Relaxed structures: YSc2In2N5

Films of YSc2In2N5 were cut with (100) or (110) faces. Each has the bulk's composition, and bare surfaces. Indices refer to the conventional cell of the ordered crystal (C2/m). The in-plane lattice was held at the bulk's, and all atoms relaxed.

The (110) surface of YSc2In2N5 (C2/m), 9.4 Å film, relaxed in PBE (Quantum ESPRESSO):
30
Lattice="5.6533 -0.0004 0 -1.9125 7.1941 0 0 0 21.7965" pbc="T T F"
N 2.734 4.116 6.49
Sc 0.717 0.639 6.803
In 3.566 2.375 7.265
N -0.235 6.202 7.34
Y 0.805 4.177 7.585
N 4.587 0.534 7.809
In 3.555 5.4 8.137
N 1.602 1.776 8.255
Sc 0.787 7.168 9.009
N 4.582 3.472 9.066
N 1.768 5.141 9.509
Sc -0.096 1.485 9.695
In 2.732 3.031 10.37
N -0.987 6.768 10.382
N 3.703 1.014 10.898
Y -0.079 4.612 10.898
N 0.828 2.456 11.415
In 2.762 6.192 11.427
Sc 1.85 0.544 12.101
N 3.726 4.082 12.288
N 0.912 5.75 12.73
Sc 4.708 2.055 12.787
N 0.151 0.253 13.541
In 1.939 3.823 13.659
N 2.819 1.494 13.988
Y -0.964 5.046 14.212
N 0.076 3.021 14.456
In 1.928 6.848 14.532
Sc 1.036 1.391 14.994
N 2.76 5.107 15.306
